Relaxed structures: Mo3Ru3Co

Biaxial strain was applied to Mo3Ru3Co in the (0001) plane. Positive strain is tensile. The atoms and the rest of the lattice relaxed, so that the only stress is the imposed one.

Mo3Ru3Co (R3m), -1.5% biaxial strain in the (0001) plane, spin-polarized, relaxed in PBEsol:
{"group": "R3m", "cell": {"a": 2.659, "c": 46.453}, "sites": [["Co", "3a", 0, 0, 0.5717], ["Mo", "3a", 0, 0, 0.2841], ["Mo", "3a", 0, 0, 0.4285], ["Mo", "3a", 0, 0, 0.8592], ["Ru", "3a", 0, 0, 0.1441], ["Ru", "3a", 0, 0, 0.7132], ["Ru", "3a", 0, 0, 0.9992]]}

Mo3Ru3Co (R3m), +1.5% biaxial strain in the (0001) plane, spin-polarized, relaxed in PBEsol:
{"group": "R3m", "cell": {"a": 2.74, "c": 45.58}, "sites": [["Co", "3a", 0, 0, 0.5716], ["Mo", "3a", 0, 0, 0.2844], ["Mo", "3a", 0, 0, 0.4282], ["Mo", "3a", 0, 0, 0.8591], ["Ru", "3a", 0, 0, 0.1444], ["Ru", "3a", 0, 0, 0.7139], ["Ru", "3a", 0, 0, 0.9984]]}

Mo3Ru3Co (R3m), +3% biaxial strain in the (0001) plane, spin-polarized, relaxed in PBEsol:
{"group": "R3m", "cell": {"a": 2.78, "c": 45.122}, "sites": [["Co", "3a", 0, 0, 0.5715], ["Mo", "3a", 0, 0, 0.2844], ["Mo", "3a", 0, 0, 0.4281], ["Mo", "3a", 0, 0, 0.8591], ["Ru", "3a", 0, 0, 0.1446], ["Ru", "3a", 0, 0, 0.7143], ["Ru", "3a", 0, 0, 0.998]]}

Mo3Ru3Co (R3m), +3% biaxial strain in the (0001) plane, other dimensions held, spin-polarized, relaxed in PBEsol:
{"group": "R3m", "cell": {"a": 2.78, "c": 46.025}, "sites": [["Co", "3a", 0, 0, 0.5716], ["Mo", "3a", 0, 0, 0.2847], ["Mo", "3a", 0, 0, 0.428], ["Mo", "3a", 0, 0, 0.8588], ["Ru", "3a", 0, 0, 0.1445], ["Ru", "3a", 0, 0, 0.7143], ["Ru", "3a", 0, 0, 0.9981]]}
